BaSrPb2O6 (P4/mmm)

BaSrPb2O6 was built from BaSrSn2O6 (Cm; itself made from BaTiO3 by substitution) by relaxing it anew from a structure of space group Cm, then replacing Sn by Pb.

We optimised the atoms and lattice with plane-wave PBE in VASP, keeping the symmetry. For comparison we relaxed it with the machine-learned potential SevenNet-l3i5.

Computing times, on virtual CPUs of a shared server
Method | k-points | One run
PBE (VASP) | 7×7×4 | 2.1 min on 1 CPU
r2SCAN (VASP) | 7×7×4 | 5.9 min on 4 CPUs
SevenNet-l3i5 | n/a | under 1 s on 1 CPU
One run is the wall time to compute the 10-atom cell from scratch, at fixed geometry with those k-points, plus any analysis of its bands, orbitals and charges, which differs between methods.

A machine-learned potential finds that this structure, once disturbed, distorts and gains at least 71 meV per atom.

The crystal is tetragonal (P4/mmm). Its primitive cell in fractional coordinates:
a, b, c = 4.325, 4.325, 8.648 Å; α, β, γ = 90°, 90°, 90°
O 0.0058 0.5058 0.2383
O 0.5058 0.0058 0.2383
O 0.5058 0.5058 0.4971
O 0.0058 0.5058 0.7559
O 0.5058 0.0058 0.7559
O 0.5058 0.5058 0.9971
Sr 0.0058 0.0058 0.9971
Pb 0.5058 0.5058 0.2446
Pb 0.5058 0.5058 0.7497
Ba 0.0058 0.0058 0.4971

At 0 K, SevenNet-l3i5 finds it unstable, with imaginary vibration at the zone centre (down to 95i cm⁻¹).

Method | Formation energy (eV/atom) | Volume per atom (Å³) | Bulk modulus (GPa)
PBE | −1.632 | 16.18 | n/a
SevenNet-l3i5 | −1.647 | 16.17 | 107

It has no band gap in PBE, and the states at the Fermi level are mainly O p.